Computed properties of Pt2In2Sn (P-3m1)

Pt2In2Sn was built from Rh2In2Sn (P-3m1) by replacing Rh by Pt.

Our DFT code relaxed the cell in r2SCAN, with our DFT code's soft PAW datasets, plane waves to 500 eV, Gaussian smearing of 0.1 eV. A copy was also relaxed with PBEsol (our DFT code).

Computing times, on virtual CPUs of a shared AMD EPYC server
Method | k-points | One run
r2SCAN (our DFT code) | 10×10×7 | 44 s on 1 CPU
PBEsol (our DFT code) | 10×10×7 | 27 s on 1 CPU
rSCAN (GPAW) | 10×10×7 | not given
HSE06 (our DFT code) | 8×8×6 | 48 s on 4 CPUs
One run is the wall time to compute the 5-atom cell from scratch, at fixed geometry with those k-points, plus any analysis of its bands, orbitals and charges, which differs between methods.

The plasma energy is the unscreened one, from the bands' slopes on the Fermi surface, which was sampled on a fine grid of its own, and not on the k-mesh. It is not the plasmon's energy, which is shifted by transitions between bands. Among metals that have been measured, Drude fits to optical data mostly come within 10% of such values for simple and noble metals. They are up to about 40% lower for transition metals and their compounds, and lower still for strongly correlated ones. The mean over directions is a root mean square, and can be far from the value in any one direction: here the values in the basal plane and along c differ by a factor of up to 1.8. Spin-orbit coupling can matter with Pt: in tests on metals with 5d elements, it lowered the plasma energy by 5% typically and 17% at most. The resistivity is only the part that phonons cause in a perfect, ordered crystal, by the Boltzmann equation with harmonic phonons and no thermal expansion. In tests, half of 74 compounds measured 1.1 to 2 times r2SCAN's value, or 1.2 to 2.1 times PBEsol's, in part from their defects. A quarter measured more, carbides often several times as much, and a few about a third less than was computed. Spin-orbit coupling is left out, and can matter with Pt: in tests with Ta, W, Re, Ir and Pt, leaving it out put the resistivity 4 to 36% low. The mean over directions is the inverse of the mean conductivity, and is near a polycrystal's value.

data_Pt2In2Sn
_symmetry_space_group_name_H-M 'P-3m1'
_symmetry_Int_Tables_number 164
_cell_length_a 4.558
_cell_length_b 4.558
_cell_length_c 5.695
_cell_angle_alpha 90
_cell_angle_beta 90
_cell_angle_gamma 120
loop_
_atom_site_label
_atom_site_fract_x
_atom_site_fract_y
_atom_site_fract_z
Pt1 0.3333 0.6667 0.1752
In1 0.6667 0.3333 0.3482
Sn1 0 0 0

Formation energy (eV/atom): r2SCAN gives −0.485, PBEsol gives −0.432
Volume per atom (Å³): r2SCAN gives 20.49, PBEsol gives 20.18
Resistivity from phonons at 300 K (mean over directions), in μΩ cm: PBEsol gives 24.2
Drude plasma energy (mean over directions), in eV: r2SCAN gives 5.00, PBEsol gives 4.69

It has no band gap in r2SCAN. It has none in HSE06 either.

At 0 K, PBEsol finds no imaginary vibration in a supercell of 160 atoms.